Crystal record: FePt3Mg2 (P4/mmm)

This crystal was modelled from FePt3Zn2 (P4/mmm) by replacing Zn by Mg.

How was it computed?
Our DFT code relaxed the cell in r2SCAN, with our DFT code's soft PAW datasets, plane waves to 500 eV, Gaussian smearing of 0.1 eV. A copy was also relaxed with the hybrid HSE06 (our DFT code), PBEsol (our DFT code) and the hybrid HSE12s (our DFT code).

Computing times, on virtual CPUs of a shared AMD EPYC server
Method | k-points | One run
r2SCAN (our DFT code) | 11×11×4 | 90 s on 1 CPU
r2SCAN (VASP) | 11×11×4 | not given
PBEsol (our DFT code) | 11×11×4 | 54 s on 1 CPU
r2SCAN (our DFT code, second run) | 11×11×4 | 64 s on 1 CPU
HSE06 (our DFT code) | 9×9×3 | 59 s on 6 CPUs
HSE12s (our DFT code) | 9×9×3 | 2.1 min on 6 CPUs
PBEsol+DMFT (w2dynamics) | 14×14×6 | not given
One run is the wall time to compute the 6-atom cell from scratch, at fixed geometry with those k-points, plus any analysis of its bands, orbitals and charges, which differs between methods. DMFT's k-points and times are for primitive cells, which can have fewer atoms, and one run covers its bands and all the iterations of its loop.

A machine-learned potential finds that this structure, once disturbed, distorts and gains at least 31 meV per atom. HSE06 tends to make a metal's bands too wide and its moments too large, so a GGA is often nearer to measurement. HSE12s tends to make a metal's bands too wide and its moments too large, so a GGA is often nearer to measurement. HSE12s is a refit of the screened hybrid HSE06, with more exact exchange of half the range. The density of states is a broadened average over interpolated bands, and can be 20% or more from the value at the Fermi level itself. Bulk FePt3Mg2 was computed with parallel spins. At its relaxed geometry under PBEsol, the lower of two antiparallel starts ends within 15 meV per magnetic atom, so the true order is left open.

What does the calculation predict?
Property | r2SCAN | HSE06 | PBEsol | HSE12s
Formation energy (eV/atom) | −0.655 | −0.775 | −0.516 | n/a
Spin moment per atom (μB) | 0.65 | 0.67 | 0.60 | 0.73
Volume per atom (Å³) | 15.07 | 15.16 | 14.84 | 15.18
Density of states at E_F (states/eV per atom) | 0.52 | 0.39 | 0.74 | 0.33
Highest phonon at Γ (cm⁻¹) | n/a | n/a | 333 | n/a

It has no band gap in r2SCAN, and the states at the Fermi level are mainly Fe d and Pt d. It has none in HSE06 or HSE12s either. The machine-learned potential MACE-MPA-0 has no result, as it relaxes the parent to another structure. Dynamical mean-field theory (PBEsol+DMFT in w2dynamics; U = 6.6 eV and J = 0.82 eV on Fe d) describes the paramagnet at 600 K. Such results depend on U and J. The paramagnet is a metal whose carriers scatter strongly off the large moments of Fe, so no mass enhancement is given. It has unscreened d moments of up to 2.8 μB.

What is known of its stability?
At 0 K, PBEsol finds it unstable against strain.

Where are the atoms?
Tetragonal, P4/mmm (No. 123), with a = 3.199 Å, c = 8.837 Å
Fe 1a (0, 0, 0)
Mg 2g (0, 0, 0.330)
Pt 1d (1/2, 1/2, 1/2), 2h (1/2, 1/2, 0.158)